Relaxed structures: ZrGeSi2O8

In ZrGeSi2O8, every Zr atom was replaced by Ti, Hf or W. Each began in the structure of ZrGeSi2O8, and the atoms and the lattice relaxed within its symmetry.

WGeSi2O8 (P3m1), unstable to distortion according to a learned potential, relaxed in r2SCAN (VASP):
{"group": "P3m1", "cell": {"a": 5.359, "c": 10.312}, "sites": [["Ge", "1a", 0, 0, 0.8844], ["O", "1a", 0, 0, 0.6943], ["O", "1c", "2/3", "1/3", 0.2819], ["O", "3d", 0.3198, 0.1599, 0.0346], ["O", "3d", 0.3318, 0.1659, 0.4843], ["Si", "1a", 0, 0, 0.5391], ["Si", "1c", "2/3", "1/3", 0.4419], ["W", "1c", "2/3", "1/3", 0.1017]]}

WGeSi2O8 (P3m1), unstable to distortion according to a learned potential, relaxed in PBEsol (VASP):
{"group": "P3m1", "cell": {"a": 5.377, "c": 10.322}, "sites": [["Ge", "1a", 0, 0, 0.8854], ["O", "1a", 0, 0, 0.6954], ["O", "1c", "2/3", "1/3", 0.2812], ["O", "3d", 0.3201, 0.1601, 0.0343], ["O", "3d", 0.3316, 0.1658, 0.4842], ["Si", "1a", 0, 0, 0.5396], ["Si", "1c", "2/3", "1/3", 0.4418], ["W", "1c", "2/3", "1/3", 0.1014]]}

TiGeSi2O8 (P3m1), held on the lattice of ZrGeSi2O8, relaxed in r2SCAN (VASP):
{"group": "P3m1", "cell": {"a": 5.469, "c": 9.582}, "sites": [["Ge", "1a", 0, 0, 0.9143], ["O", "1a", 0, 0, 0.7312], ["O", "1c", "2/3", "1/3", 0.2763], ["O", "3d", 0.3307, 0.1653, 0.9928], ["O", "3d", 0.3334, 0.1667, 0.5051], ["Si", "1a", 0, 0, 0.5584], ["Si", "1c", "2/3", "1/3", 0.4483], ["Ti", "1c", "2/3", "1/3", 0.0779]]}

TiGeSi2O8 (P3m1), held on the lattice of ZrGeSi2O8, relaxed in PBEsol (VASP):
{"group": "P3m1", "cell": {"a": 5.484, "c": 9.585}, "sites": [["Ge", "1a", 0, 0, 0.9152], ["O", "1a", 0, 0, 0.7319], ["O", "1c", "2/3", "1/3", 0.275], ["O", "3d", 0.3312, 0.1656, 0.9933], ["O", "3d", 0.3334, 0.1667, 0.5048], ["Si", "1a", 0, 0, 0.5585], ["Si", "1c", "2/3", "1/3", 0.4477], ["Ti", "1c", "2/3", "1/3", 0.0775]]}
